Relaxed structures: HfSSe

In HfSSe, every Hf atom was replaced by Ti, Zr or Sn. Each began in the structure of HfSSe, and the atoms and the lattice relaxed within its symmetry.

TiSSe (P2/m), relaxed in PBE+D3(BJ) (VASP):
{"group": "P2/m", "cell": {"a": 5.727, "b": 3.408, "c": 5.915, "beta": 90.93}, "sites": [["S", "2n", 0.2438, 0.5, 0.1711], ["Se", "2m", 0.2786, 0, 0.6713], ["Ti", "1a", 0, 0, 0], ["Ti", "1f", 0, 0.5, 0.5]]}

ZrSSe (P2/m), relaxed in PBE+D3(BJ) (VASP):
{"group": "P2/m", "cell": {"a": 5.914, "b": 3.683, "c": 6.375, "beta": 91.08}, "sites": [["S", "2n", 0.2419, 0.5, 0.1713], ["Se", "2m", 0.2761, 0, 0.6712], ["Zr", "1a", 0, 0, 0], ["Zr", "1f", 0, 0.5, 0.5]]}

TiSSe (P2/m), held on the lattice of HfSSe, relaxed in PBE+D3(BJ) (VASP):
{"group": "P2/m", "cell": {"a": 5.957, "b": 3.657, "c": 6.32, "beta": 91.2}, "sites": [["S", "2n", 0.2177, 0.5, 0.1723], ["Se", "2m", 0.2546, 0, 0.6704], ["Ti", "1a", 0, 0, 0], ["Ti", "1f", 0, 0.5, 0.5]]}
